Relaxed structures: MnCl2

In a sheet of MnCl2, every Cl atom was replaced by F, Br or I. Each began in the structure of MnCl2, and the atoms and the in-plane lattice relaxed within its symmetry.

A sheet of MnCl2, spin-polarized, relaxed in LDA+U (Quantum ESPRESSO):
3
Lattice="3.6265 0 0 -1.8132 3.1406 0 0 0 15.8922" pbc="T T F"
Cl 0 2.094 6.565
Mn 0 0 7.946
Cl 1.813 1.047 9.328

A sheet of MnCl2, spin-polarized, relaxed in r2SCAN (GPAW):
3
Lattice="3.685 0 0 -1.8425 3.1913 0 0 0 15.8922" pbc="T T F"
Cl 0 2.128 6.55
Mn 0 0 7.946
Cl 1.842 1.064 9.342

A sheet of MnCl2, spin-polarized, relaxed in PBEsol+U (SIESTA):
3
Lattice="3.6843 0 0 -1.8421 3.1907 0 0 0 15.8922" pbc="T T F"
Cl 0 2.127 6.541
Mn 0 0 7.946
Cl 1.842 1.064 9.351

A sheet of MnF2, spin-polarized, relaxed in PBE (VASP):
3
Lattice="3.3416 0 0 -1.6708 2.8939 0 0 0 15.2533" pbc="T T F"
F 0 1.929 6.663
Mn 0 0 7.627
F 1.671 0.965 8.59

A sheet of MnF2, spin-polarized, relaxed in r2SCAN (VASP):
3
Lattice="3.3038 0 0 -1.6519 2.8611 0 0 0 15.2533" pbc="T T F"
F 0 1.907 6.673
Mn 0 0 7.627
F 1.652 0.954 8.58

A sheet of MnF2, spin-polarized, relaxed in PBEsol+U (SIESTA):
3
Lattice="3.3158 0 0 -1.6579 2.8715 0 0 0 15.2533" pbc="T T F"
F 0 1.914 6.666
Mn 0 0 7.627
F 1.658 0.957 8.587

A sheet of MnBr2, spin-polarized, relaxed in PBE (VASP):
3
Lattice="3.8858 0 0 -1.9429 3.3652 0 0 0 15.9389" pbc="T T F"
Br 0 2.243 6.46
Mn 0 0 7.969
Br 1.943 1.122 9.479

A sheet of MnBr2, spin-polarized, relaxed in PBEsol+U (SIESTA):
3
Lattice="3.8519 0 0 -1.926 3.3359 0 0 0 15.9389" pbc="T T F"
Br 0 2.224 6.436
Mn 0 0 7.969
Br 1.926 1.112 9.503

A sheet of MnI2, spin-polarized, relaxed in LDA+U (Quantum ESPRESSO):
3
Lattice="4.0596 0 0 -2.0298 3.5157 0 0 0 16.2001" pbc="T T F"
I 0 2.344 6.451
Mn 0 0 8.1
I 2.03 1.172 9.75

A sheet of MnI2, spin-polarized, relaxed in r2SCAN (VASP):
3
Lattice="4.1578 0 0 -2.0789 3.6008 0 0 0 16.2001" pbc="T T F"
I 0 2.401 6.443
Mn 0 0 8.1
I 2.079 1.2 9.757

A sheet of MnI2, spin-polarized, relaxed in PBEsol+U (SIESTA):
3
Lattice="4.1355 0 0 -2.0677 3.5814 0 0 0 16.2001" pbc="T T F"
I 0 2.388 6.419
Mn 0 0 8.1
I 2.068 1.194 9.781

A sheet of MnBr2, held on the lattice of MnCl2, spin-polarized, relaxed in PBE (VASP):
3
Lattice="3.7091 0 0 -1.8546 3.2122 0 0 0 15.8922" pbc="T T F"
Br 0 2.141 6.359
Mn 0 0 7.946
Br 1.855 1.071 9.533

A sheet of MnBr2, held on the lattice of MnCl2, spin-polarized, relaxed in r2SCAN (VASP):
3
Lattice="3.6864 0 0 -1.8432 3.1925 0 0 0 15.8922" pbc="T T F"
Br 0 2.128 6.361
Mn 0 0 7.946
Br 1.843 1.064 9.531

A sheet of MnBr2, held on the lattice of MnCl2, spin-polarized, relaxed in PBEsol+U (SIESTA):
3
Lattice="3.6843 0 0 -1.8422 3.1907 0 0 0 15.8922" pbc="T T F"
Br 0 2.127 6.341
Mn 0 0 7.946
Br 1.842 1.064 9.551
